Relaxed structures: GeSi2C3

In GeSi2C3, every Ge atom was replaced by Sn or Ta. Each began in the structure of GeSi2C3, and the atoms and the lattice relaxed within its symmetry.

GeSi2C3 (P3m1), unstable to distortion according to a learned potential, relaxed in rev-vdW-DF2 (VASP):
{"group": "P3m1", "cell": {"a": 2.776, "c": 10.409}, "sites": [["C", "1b", "1/3", "2/3", 0.154], ["C", "1c", "2/3", "1/3", 0.2022], ["C", "1c", "2/3", "1/3", 0.349], ["Ge", "1b", "1/3", "2/3", 0.955], ["Si", "1a", 0, 0, 0.4304], ["Si", "1a", 0, 0, 0.6595]]}

SnSi2C3 (P3m1), unstable to distortion according to a learned potential, relaxed in rev-vdW-DF2 (VASP):
{"group": "P3m1", "cell": {"a": 2.872, "c": 10.65}, "sites": [["C", "1b", "1/3", "2/3", 0.1625], ["C", "1c", "2/3", "1/3", 0.2091], ["C", "1c", "2/3", "1/3", 0.3536], ["Si", "1a", 0, 0, 0.4261], ["Si", "1a", 0, 0, 0.6505], ["Sn", "1b", "1/3", "2/3", 0.9482]]}

TaSi2C3 (P3m1), relaxed in rev-vdW-DF2 (VASP):
{"group": "P3m1", "cell": {"a": 2.865, "c": 9.481}, "sites": [["C", "1b", "1/3", "2/3", 0.1458], ["C", "1c", "2/3", "1/3", 0.1993], ["C", "1c", "2/3", "1/3", 0.3641], ["Si", "1a", 0, 0, 0.4395], ["Si", "1a", 0, 0, 0.6879], ["Ta", "1b", "1/3", "2/3", 0.9135]]}
